Crystal record: SnGe11 (C222)

The starting structure is that of Ge (Fd-3m), with 1/12 of the Ge replaced by Sn in one ordered arrangement.

The geometry is from r2SCAN (VASP, 500 eV cutoff) under symmetry constraints. Values from the machine-learned potential PET-OMat-S follow a separate relaxation.

Computing times, on virtual CPUs of a shared AMD EPYC server
Method | k-points | One run
r2SCAN (VASP) | 6×6×6 | not given
r2SCAN (GPAW) | 6×6×6 | 7.6 min on 8 CPUs
MS-PBEl (VASP) | 6×6×6 | not given
PET-OMat-S | n/a | under 1 s on 1 CPU
One run is the wall time to compute the 12-atom cell from scratch, at fixed geometry with those k-points, plus any analysis of its bands, orbitals and charges, which differs between methods.

The density of states is a broadened average over interpolated bands, and can be 20% or more from the value at the Fermi level itself.

data_SnGe11
_symmetry_space_group_name_H-M 'C222'
_symmetry_Int_Tables_number 21
_cell_length_a 5.754
_cell_length_b 17.25
_cell_length_c 5.753
_cell_angle_alpha 90
_cell_angle_beta 90
_cell_angle_gamma 90
loop_
_atom_site_label
_atom_site_fract_x
_atom_site_fract_y
_atom_site_fract_z
Ge1 0.25 0.25 0.7439
Ge2 0 0.1696 0
Ge3 0.2598 0.0871 0.2385
Ge4 0 0.5 0
Ge5 0 0.3327 0.5
Sn1 0 0 0.5

Method | Formation energy (eV/atom) | Volume per atom (Å³) | Bulk modulus (GPa) | Density of states within 0.4 eV of E_F (states/eV per atom)
r2SCAN | 0.020 | 23.79 | n/a | 0.03
PET-OMat-S | 0.018 | 24.98 | 53 | n/a

It has no band gap in r2SCAN, and the states at the Fermi level are mainly Ge p and Ge s.

The measured band gap is 0.59 eV at 20 K (Abernathy et al., 2021; on samples of about this composition whose sites are disordered), while r2SCAN gives 0.00 eV.

At 0 K, PET-OMat-S finds no imaginary vibration in a supercell of 24 atoms.